Sr6AsN (C2/m)

Sr6AsN was built from Sr6AuN (C2/m) by replacing Au by As.

Structure relaxed by r2SCAN in our DFT code. Relaxed separately: PBEsol (our DFT code), the machine-learned potential PET-MAD-S 1.6 and r2SCAN+D3(BJ) (our DFT code).

Computing times, on virtual CPUs of a shared AMD EPYC server
Method | k-points | One run
r2SCAN (our DFT code) | 7×7×6 | 1.9 min on 1 CPU
PBEsol (our DFT code) | 7×7×6 | 72 s on 1 CPU
MS-B86bl (VASP) | 7×7×6 | not given
r2SCAN+D3(BJ) (our DFT code) | 7×7×6 | 72 s on 1 CPU
PET-MAD-S 1.6 | n/a | under 1 s on 1 CPU
One run is the wall time to compute the 8-atom cell from scratch, at fixed geometry with those k-points, plus any analysis of its bands, orbitals and charges, which differs between methods.

The density of states is a broadened average over interpolated bands, and can be 20% or more from the value at the Fermi level itself.

The crystal is monoclinic (C2/m). Its primitive cell in POSCAR format:
Sr6AsN
1.0
3.6846 -6.4836 -0.0175
3.6846 6.4836 -0.0175
-2.057 0 6.7111
N Sr As
1 6 1
Direct
0.5 0.5 0.5
0.259 0.259 0.7168
0.741 0.741 0.2832
0.8498 0.5587 0.739
0.1502 0.4413 0.261
0.4413 0.1502 0.261
0.5587 0.8498 0.739
0 0 0

Property | Method and value
Formation energy (eV/atom) | r2SCAN gives −0.587, PBEsol gives −0.501, PET-MAD-S 1.6 gives −0.610, r2SCAN+D3(BJ) gives −0.599
Volume per atom (Å³) | r2SCAN gives 40.02, PBEsol gives 38.03, PET-MAD-S 1.6 gives 39.79, r2SCAN+D3(BJ) gives 39.09
Bulk modulus (GPa) | PBEsol gives 20, PET-MAD-S 1.6 gives 20
Density of states at E_F (states/eV per atom) | r2SCAN gives 0.75, PBEsol gives 0.82, r2SCAN+D3(BJ) gives 0.76
Shear modulus (GPa) | PBEsol gives 11, PET-MAD-S 1.6 gives 12
Debye temperature from elasticity (K) | PBEsol gives 180, PET-MAD-S 1.6 gives 188
Highest phonon at Γ (cm⁻¹) | r2SCAN gives 268, PBEsol gives 267, PET-MAD-S 1.6 gives 282

It has no band gap in r2SCAN, and the states at the Fermi level are mainly Sr s and Sr d.

At 0 K, r2SCAN finds no imaginary vibration at the zone centre.